Crystal record: Zr2Sn2S4Se3Te (P3m1)

Zr2Sn2S4Se3Te was modelled from Hf4S4Se3Te (P3m1; itself made from HfSe2 by substitution) by replacing Hf by Sn, then making a 2 + 2 superlattice of Sn and Zr (0001) planes (on the ordered crystal's own axes).

Method
Structure relaxed by r2SCAN+D3(BJ) in the program VASP. Relaxed separately: rev-vdW-DF2 (VASP).

Computing times, on virtual CPUs of a shared Intel Xeon server
Method | k-points | One run
r2SCAN+D3(BJ) (VASP) | 9×9×1 | not given
r2SCAN+D3(BJ) (GPAW) | 9×9×1 | 7.6 min on 8 CPUs
rev-vdW-DF2 (VASP) | 9×9×1 | not given
OFR2 (VASP) | 9×9×1 | not given
r2SCAN+rVV10 (VASP) | 9×9×1 | not given
HSE06+D3(BJ) (VASP) | 8×8×1 | not given
One run is the wall time to compute the 12-atom cell from scratch, at fixed geometry with those k-points, plus any analysis of its bands, orbitals and charges, which differs between methods. HSE06+D3(BJ) (VASP) takes its exact exchange from every second k-point along each axis.

The formation energy's elemental references include the S8 molecule. The density of states is a broadened average over interpolated bands, and can be 20% or more from the value at the Fermi level itself.

Structure
The crystal is trigonal (P3m1). Its primitive cell in fractional coordinates:
a, b, c = 3.758, 3.758, 24.568 Å; α, β, γ = 90°, 90°, 120°
S 0.3333 0.6667 0.3018
S 0 0 0.6985
S 0 0 0.9354
S 0.3333 0.6667 0.8148
Se 0 0 0.1803
Se 0.3333 0.6667 0.0566
Se 0.3333 0.6667 0.5755
Te 0 0 0.4329
Zr 0.6667 0.3333 0.9913
Zr 0.6667 0.3333 0.2454
Sn 0.6667 0.3333 0.5107
Sn 0.6667 0.3333 0.7568

Properties
Property | Method and value
Formation energy (eV/atom) | r2SCAN+D3(BJ) gives −1.051, rev-vdW-DF2 gives −0.929
Volume per atom (Å³) | r2SCAN+D3(BJ) gives 25.04, rev-vdW-DF2 gives 24.88
Density of states within 0.4 eV of E_F (states/eV per atom) | r2SCAN+D3(BJ) gives 0.17, rev-vdW-DF2 gives 0.24

It has no band gap in r2SCAN+D3(BJ). It has none in HSE06+D3(BJ) either.